TaW6Co (P4/mmm)

TaW6Co was built from TaW6Mo (P4/mmm) by replacing Mo by Co.

Our DFT code relaxed the cell in r2SCAN, with our DFT code's soft PAW datasets, plane waves to 500 eV, Gaussian smearing of 0.1 eV. A copy was also relaxed with the hybrid HSE06 (our DFT code) and PBEsol (our DFT code).

Computing times, on virtual CPUs of a shared AMD EPYC server
Method | k-points | One run
r2SCAN (our DFT code) | 8×8×6 | 82 s on 1 CPU
PBEsol (our DFT code) | 8×8×6 | 52 s on 1 CPU
v2-sregTM (VASP) | 8×8×6 | not given
r2SCAN+rVV10 (our DFT code) | 8×8×6 | 58 s on 1 CPU
HSE12s (our DFT code) | 7×7×5 | 89 s on 8 CPUs
HSE06 (our DFT code) | 7×7×5 | 60 s on 8 CPUs
PBEsol+DMFT (w2dynamics) | 10×10×6 | not given
One run is the wall time to compute the 8-atom cell from scratch, at fixed geometry with those k-points, plus any analysis of its bands, orbitals and charges, which differs between methods. DMFT's k-points and times are for primitive cells, which can have fewer atoms, and one run covers its bands and all the iterations of its loop.

r2SCAN tends to overstate a metal's moments. HSE06 tends to make a metal's bands too wide and its moments too large, so a GGA is often nearer to measurement. The density of states is a broadened average over interpolated bands, and can be 20% or more from the value at the Fermi level itself. Bulk TaW6Co was computed with parallel spins. At its relaxed geometry under PBEsol, the lower of two antiparallel starts ends within 15 meV per magnetic atom, so the true order is left open. That test may not hold for r2SCAN, which finds much larger moments.

The crystal is tetragonal (P4/mmm). Its primitive cell in extended XYZ format, in Å:
8
Lattice="4.4689 0 0 0 4.4689 0 0 0 6.2761" pbc="T T T"
Co 2.234 2.234 3.138
Ta 0 0 0
W 0 0 3.138
W 2.234 2.234 0
W 0 2.234 1.596
W 0 2.234 4.68
W 2.234 0 1.596
W 2.234 0 4.68

At 0 K, PBEsol finds no imaginary vibration at the zone centre, though the machine-learned potential SevenNet-0 finds a vibration that is very soft or unstable. In r2SCAN it is unstable against its elements.

Property | Method and value
Formation energy (eV/atom) | r2SCAN gives 0.097, HSE06 gives 0.077, PBEsol gives 0.106
Spin moment per atom (μB) | r2SCAN gives 0.26, HSE06 gives 0.29, PBEsol gives 0.20
Volume per atom (Å³) | r2SCAN gives 15.67, HSE06 gives 15.68, PBEsol gives 15.36
Bulk modulus (GPa) | PBEsol gives 290
Density of states at E_F (states/eV per atom) | r2SCAN gives 0.49, HSE06 gives 0.34, PBEsol gives 0.70

It has no band gap in r2SCAN, and the states at the Fermi level are mainly W d. It has none in HSE12s or HSE06 either. The machine-learned potential SevenNet-0 disagrees on the formation energy, giving −0.069 eV/atom. Dynamical mean-field theory (PBEsol+DMFT in w2dynamics; U = 7.3 eV and J = 0.88 eV on Co d) describes the paramagnet at 600 K. Such results depend on U and J. The paramagnet is a metal whose quasiparticles are damped, so its mass enhancement is rough. It has a mass enhancement of 1.7 and unscreened d moments of up to 0.9 μB.